Mn3Fe4Co (C2/m)

The starting structure is that of Fe7Co (Im-3m), with 3/7 of the Fe replaced by Mn in one ordered arrangement.

Method
Quantum ESPRESSO relaxed the cell in PBEsol, with GBRV 1.5 ultrasoft PBEsol pseudopotentials, cutoffs of 40 Ry for the orbitals and 320 Ry for the density, and Gaussian smearing of 0.1 eV. That geometry also served for LDA (VASP).

Computing times, on virtual CPUs of a shared server
Method | k-points | One run
PBEsol (Quantum ESPRESSO) | 9×9×9 | 6.7 min on 16 CPUs
LDA (VASP) | 9×9×9 | not given
One run is the wall time to compute the 8-atom cell from scratch, at fixed geometry with those k-points, plus any analysis of its bands, orbitals and charges, which differs between methods.

The density of states is a broadened average over interpolated bands, and can be 20% or more from the value at the Fermi level itself. The formation energy's elemental references include antiferromagnetic fcc Mn. The spins were started parallel, and another order may lie lower.

Properties
Method | Formation energy (eV/atom) | Spin moment per atom (μB) | Volume per atom (Å³) | Density of states at E_F (states/eV per atom)
PBEsol | 0.072 | 1.70 | 10.84 | 0.98
LDA | n/a | 1.63 | n/a | 1.28

It has no band gap in PBEsol, and the states at the Fermi level are mainly Mn d and Fe d. The force field MEAM disagrees on the volume per atom, giving 11.80 Å³. The machine-learned potential SevenNet-l3i5 has no result, as it relaxes the parent to another structure.

Stability
In PBEsol it is unstable against its elements.

Structure
The crystal is monoclinic (C2/m). Its primitive cell in JSON:
{"lattice_angstrom": [[0.017, -2.7686, 3.9814], [0.017, 2.7686, 3.9814], [-3.9522, 0.0, -3.9797]], "species": ["Mn", "Mn", "Mn", "Fe", "Fe", "Fe", "Fe", "Co"], "fractional": [[0.0, 0.0, 0.5], [0.5, 0.0, 0.0], [0.0, 0.5, 0.0], [0.5, 0.5, 0.5], [0.5, 0.5, 0.0], [0.5, 0.0, 0.5], [0.0, 0.5, 0.5], [0.0, 0.0, 0.0]]}